Relaxed structures: Mg3ZnTe4

Biaxial strain was applied to Mg3ZnTe4 in the (111) plane. Positive strain is tensile. The atoms and the rest of the lattice relaxed, so that the only stress is the imposed one.

Mg3ZnTe4 (P-43m), relaxed in AM05 (VASP):
{"group": "P-43m", "cell": {"a": 6.374}, "sites": [["Mg", "3c", 0, 0.5, 0.5], ["Te", "4e", 0.2414, 0.2414, 0.2414], ["Zn", "1a", 0, 0, 0]]}

Mg3ZnTe4 (P-43m), relaxed in r2SCAN+D3(BJ)-ATM (our DFT code):
{"group": "P-43m", "cell": {"a": 6.349}, "sites": [["Mg", "3c", 0, 0.5, 0.5], ["Te", "4e", 0.2423, 0.2423, 0.2423], ["Zn", "1a", 0, 0, 0]]}

Mg3ZnTe4 (P-43m), relaxed in MS1 (VASP):
{"group": "P-43m", "cell": {"a": 6.399}, "sites": [["Mg", "3c", 0, 0.5, 0.5], ["Te", "4e", 0.2418, 0.2418, 0.2418], ["Zn", "1a", 0, 0, 0]]}

Mg3ZnTe4 (P-43m), relaxed in WC (SIESTA):
{"group": "P-43m", "cell": {"a": 6.355}, "sites": [["Mg", "3c", 0, 0.5, 0.5], ["Te", "4e", 0.2406, 0.2406, 0.2406], ["Zn", "1a", 0, 0, 0]]}

Mg3ZnTe4 (P-43m), +1.5% biaxial strain in the (111) plane, relaxed in r2SCAN (our DFT code):
{"group": "R3m", "cell": {"a": 9.158, "c": 10.926}, "sites": [["Mg", "9b", 0.0009, 0.5004, 0.002], ["Te", "3a", 0, 0, 0.7551], ["Te", "9b", 0.0111, 0.5055, 0.7462], ["Zn", "3a", 0, 0, 0.0001]]}

Mg3ZnTe4 (P-43m), +1.5% biaxial strain in the (111) plane, relaxed in PBEsol (our DFT code):
{"group": "R3m", "cell": {"a": 9.11, "c": 10.857}, "sites": [["Mg", "9b", 0.0011, 0.5006, 0.0023], ["Te", "3a", 0, 0, 0.7557], ["Te", "9b", 0.0127, 0.5063, 0.7458], ["Zn", "3a", 0, 0, 0]]}

Mg3ZnTe4 (P-43m), +1.5% biaxial strain in the (111) plane, relaxed in MS1 (VASP):
{"group": "R3m", "cell": {"a": 9.185, "c": 10.966}, "sites": [["Mg", "9b", 0.0012, 0.5006, 0.0021], ["Te", "3a", 0, 0, 0.7554], ["Te", "9b", 0.012, 0.506, 0.7463], ["Zn", "3a", 0, 0, 0.9994]]}

Mg3ZnTe4 (P-43m), +1.5% biaxial strain in the (111) plane, relaxed in WC (SIESTA):
{"group": "R3m", "cell": {"a": 9.122, "c": 10.852}, "sites": [["Mg", "9b", 0.0019, 0.501, 0.0028], ["Te", "3a", 0, 0, 0.7552], ["Te", "9b", 0.0142, 0.5071, 0.7458], ["Zn", "3a", 0, 0, 0.9991]]}

Mg3ZnTe4 (P-43m), +3% biaxial strain in the (111) plane, relaxed in r2SCAN (our DFT code):
{"group": "R3m", "cell": {"a": 9.293, "c": 10.807}, "sites": [["Mg", "9b", 0.0015, 0.5008, 0.0039], ["Te", "3a", 0, 0, 0.7527], ["Te", "9b", 0.0116, 0.5058, 0.7451], ["Zn", "3a", 0, 0, 0.0004]]}

Mg3ZnTe4 (P-43m), +3% biaxial strain in the (111) plane, relaxed in PBEsol (our DFT code):
{"group": "R3m", "cell": {"a": 9.245, "c": 10.724}, "sites": [["Mg", "9b", 0.0019, 0.501, 0.0044], ["Te", "3a", 0, 0, 0.7529], ["Te", "9b", 0.0134, 0.5067, 0.7446], ["Zn", "3a", 0, 0, 0.0003]]}

Mg3ZnTe4 (P-43m), +3% biaxial strain in the (111) plane, relaxed in MS1 (VASP):
{"group": "R3m", "cell": {"a": 9.32, "c": 10.852}, "sites": [["Mg", "9b", 0.0012, 0.5006, 0.0035], ["Te", "3a", 0, 0, 0.7537], ["Te", "9b", 0.012, 0.506, 0.745], ["Zn", "3a", 0, 0, 0.0007]]}

Mg3ZnTe4 (P-43m), +3% biaxial strain in the (111) plane, relaxed in WC (SIESTA):
{"group": "R3m", "cell": {"a": 9.257, "c": 10.701}, "sites": [["Mg", "9b", 0.0036, 0.5018, 0.0057], ["Te", "3a", 0, 0, 0.7509], ["Te", "9b", 0.0157, 0.5078, 0.7446], ["Zn", "3a", 0, 0, 0.9982]]}

Mg3ZnTe4 (P-43m), +4.5% biaxial strain in the (111) plane, relaxed in r2SCAN (our DFT code):
{"group": "R3m", "cell": {"a": 9.429, "c": 10.694}, "sites": [["Mg", "9b", 0.002, 0.501, 0.0055], ["Te", "3a", 0, 0, 0.7506], ["Te", "9b", 0.0119, 0.506, 0.744], ["Zn", "3a", 0, 0, 0.0008]]}

Mg3ZnTe4 (P-43m), +4.5% biaxial strain in the (111) plane, relaxed in PBEsol (our DFT code):
{"group": "R3m", "cell": {"a": 9.38, "c": 10.596}, "sites": [["Mg", "9b", 0.0024, 0.5012, 0.0063], ["Te", "3a", 0, 0, 0.7504], ["Te", "9b", 0.0139, 0.5069, 0.7433], ["Zn", "3a", 0, 0, 0.0007]]}

Mg3ZnTe4 (P-43m), +4.5% biaxial strain in the (111) plane, relaxed in AM05 (VASP):
{"group": "R3m", "cell": {"a": 9.42, "c": 10.673}, "sites": [["Mg", "9b", 0.0021, 0.501, 0.0057], ["Te", "3a", 0, 0, 0.7511], ["Te", "9b", 0.0133, 0.5066, 0.7437], ["Zn", "3a", 0, 0, 0.0007]]}

Mg3ZnTe4 (P-43m), +4.5% biaxial strain in the (111) plane, relaxed in r2SCAN+D3(BJ)-ATM (our DFT code):
{"group": "R3m", "cell": {"a": 9.384, "c": 10.63}, "sites": [["Mg", "9b", 0.0021, 0.501, 0.0059], ["Te", "3a", 0, 0, 0.7501], ["Te", "9b", 0.012, 0.506, 0.7438], ["Zn", "3a", 0, 0, 0.0009]]}

Mg3ZnTe4 (P-43m), +4.5% biaxial strain in the (111) plane, relaxed in MS1 (VASP):
{"group": "R3m", "cell": {"a": 9.456, "c": 10.75}, "sites": [["Mg", "9b", 0.0018, 0.5009, 0.0052], ["Te", "3a", 0, 0, 0.7516], ["Te", "9b", 0.0122, 0.5061, 0.7441], ["Zn", "3a", 0, 0, 0.0006]]}

Mg3ZnTe4 (P-43m), +4.5% biaxial strain in the (111) plane, relaxed in WC (SIESTA):
{"group": "R3m", "cell": {"a": 9.391, "c": 10.54}, "sites": [["Mg", "9b", 0.0048, 0.5024, 0.0085], ["Te", "3a", 0, 0, 0.7467], ["Te", "9b", 0.0167, 0.5084, 0.7433], ["Zn", "3a", 0, 0, 0.9978]]}

Mg3ZnTe4 (P-43m), +4.5% biaxial strain in the (111) plane, other dimensions held, relaxed in r2SCAN (our DFT code):
{"group": "R3m", "cell": {"a": 9.429, "c": 11.05}, "sites": [["Mg", "9b", 0.0011, 0.5005, 0.0027], ["Te", "3a", 0, 0, 0.7544], ["Te", "9b", 0.0113, 0.5056, 0.7457], ["Zn", "3a", 0, 0, 0.0002]]}

Mg3ZnTe4 (P-43m), +4.5% biaxial strain in the (111) plane, other dimensions held, relaxed in PBEsol (our DFT code):
{"group": "R3m", "cell": {"a": 9.38, "c": 10.993}, "sites": [["Mg", "9b", 0.0012, 0.5006, 0.0029], ["Te", "3a", 0, 0, 0.7552], ["Te", "9b", 0.0131, 0.5065, 0.7452], ["Zn", "3a", 0, 0, 0.0003]]}

Mg3ZnTe4 (P-43m), +4.5% biaxial strain in the (111) plane, other dimensions held, relaxed in MS1 (VASP):
{"group": "R3m", "cell": {"a": 9.456, "c": 11.083}, "sites": [["Mg", "9b", 0.0004, 0.5002, 0.0023], ["Te", "3a", 0, 0, 0.7555], ["Te", "9b", 0.0112, 0.5056, 0.7454], ["Zn", "3a", 0, 0, 0.0015]]}

Mg3ZnTe4 (P-43m), +4.5% biaxial strain in the (111) plane, other dimensions held, relaxed in WC (SIESTA):
{"group": "R3m", "cell": {"a": 9.391, "c": 11.007}, "sites": [["Mg", "9b", 0.0019, 0.5009, 0.0033], ["Te", "3a", 0, 0, 0.7554], ["Te", "9b", 0.0151, 0.5075, 0.745], ["Zn", "3a", 0, 0, 0.9997]]}
